SiZrSnS6 (P3m1)

SiZrSnS6 was modelled from HfZrTiO6 (P3m1; itself made from ZrO2 by substitution) by replacing Ti by Sn, then replacing O by S, then replacing Hf by Si.

Method
We optimised the atoms and lattice with plane-wave PBE in VASP, keeping the symmetry.

Computing times, on virtual CPUs of a shared server
Method | k-points | One run
PBE (VASP) | 9×9×3 | 3.2 min on 1 CPU
SCAN (VASP) | 9×9×3 | 4.9 min on 1 CPU
One run is the wall time to compute the 9-atom cell from scratch, at fixed geometry with those k-points, plus any analysis of its bands, orbitals and charges, which differs between methods.

A machine-learned potential finds that this structure, once disturbed, distorts and gains at least 258 meV per atom. The density of states is a broadened average over interpolated bands, and can be 20% or more from the value at the Fermi level itself. The formation energy's elemental references include the S8 molecule.

Structure
The crystal is trigonal (P3m1). Its primitive cell in extended XYZ format, in Å:
9
Lattice="4.4394 0 0 -2.2197 3.8446 0 0 0 10.6861" pbc="T T T"
S 2.22 1.282 9.244
S 0 0 7.041
S 0 2.563 6.761
S 2.22 1.282 4.763
S 0 0 3.205
S 0 2.563 1.143
Sn 0 0 10.551
Zr 0 2.563 3.701
Si 2.22 1.282 7.021

Properties
Property | PBE
Formation energy (eV/atom) | −0.384
Volume per atom (Å³) | 20.27
Density of states at E_F (states/eV per atom) | 0.33

It has no band gap in PBE, and the states at the Fermi level are mainly S p. Local-orbital rev-vdW-DF2 in the program CP2K disagrees on the formation energy, giving −0.562 eV/atom. The machine-learned potential PET-MAD-S 1.6 has no result, as its cell changes shape by over a third as it relaxes.